Relaxed structures: Ba2NiSi3

In Ba2NiSi3, every Ba atom was replaced by Ca, Sr or La. Each began in the structure of Ba2NiSi3, and the atoms and the lattice relaxed within its symmetry.

Ba2NiSi3 (P-62m), relaxed in r2SCAN (VASP):
{"group": "P-62m", "cell": {"a": 11.43, "c": 3.883}, "sites": [["Ba", "3f", 0, 0.3818, 0], ["Ba", "3f", 0, 0.7128, 0], ["Ni", "1a", 0, 0, 0], ["Ni", "2c", "1/3", "2/3", 0], ["Si", "3g", 0, 0.1222, 0.5], ["Si", "6k", 0.2211, 0.6833, 0.5]]}

Ba2NiSi3 (P-62m), relaxed in PBEsol (VASP):
{"group": "P-62m", "cell": {"a": 11.233, "c": 3.849}, "sites": [["Ba", "3f", 0, 0.3826, 0], ["Ba", "3f", 0, 0.713, 0], ["Ni", "1a", 0, 0, 0], ["Ni", "2c", "1/3", "2/3", 0], ["Si", "3g", 0, 0.1252, 0.5], ["Si", "6k", 0.2191, 0.6847, 0.5]]}

Ca2NiSi3 (P-62m), relaxed in PBEsol (VASP):
{"group": "P-62m", "cell": {"a": 10.27, "c": 3.738}, "sites": [["Ca", "3f", 0, 0.3879, 0], ["Ca", "3f", 0, 0.7202, 0], ["Ni", "1a", 0, 0, 0], ["Ni", "2c", "1/3", "2/3", 0], ["Si", "3g", 0, 0.1398, 0.5], ["Si", "6k", 0.2088, 0.6901, 0.5]]}

Sr2NiSi3 (P-62m), relaxed in PBEsol (VASP):
{"group": "P-62m", "cell": {"a": 10.798, "c": 3.797}, "sites": [["Ni", "1a", 0, 0, 0], ["Ni", "2c", "1/3", "2/3", 0], ["Si", "3g", 0, 0.1315, 0.5], ["Si", "6k", 0.2142, 0.6863, 0.5], ["Sr", "3f", 0, 0.3847, 0], ["Sr", "3f", 0, 0.7169, 0]]}

La2NiSi3 (P-62m), relaxed in PBEsol (VASP):
{"group": "P-62m", "cell": {"a": 10.49, "c": 3.755}, "sites": [["La", "3f", 0, 0.3909, 0], ["La", "3f", 0, 0.7196, 0], ["Ni", "1a", 0, 0, 0], ["Ni", "2c", "1/3", "2/3", 0], ["Si", "3g", 0, 0.1383, 0.5], ["Si", "6k", 0.21, 0.6875, 0.5]]}

Sr2NiSi3 (P-62m), held on the lattice of Ba2NiSi3, relaxed in r2SCAN (VASP):
{"group": "P-62m", "cell": {"a": 11.429, "c": 3.883}, "sites": [["Ni", "1a", 0, 0, 0], ["Ni", "2c", "1/3", "2/3", 0], ["Si", "3g", 0, 0.1242, 0.5], ["Si", "6k", 0.2185, 0.6823, 0.5], ["Sr", "3f", 0, 0.3854, 0], ["Sr", "3f", 0, 0.7187, 0]]}

Sr2NiSi3 (P-62m), held on the lattice of Ba2NiSi3, relaxed in PBEsol (VASP):
{"group": "P-62m", "cell": {"a": 11.232, "c": 3.849}, "sites": [["Ni", "1a", 0, 0, 0], ["Ni", "2c", "1/3", "2/3", 0], ["Si", "3g", 0, 0.1272, 0.5], ["Si", "6k", 0.2167, 0.6841, 0.5], ["Sr", "3f", 0, 0.3857, 0], ["Sr", "3f", 0, 0.7186, 0]]}
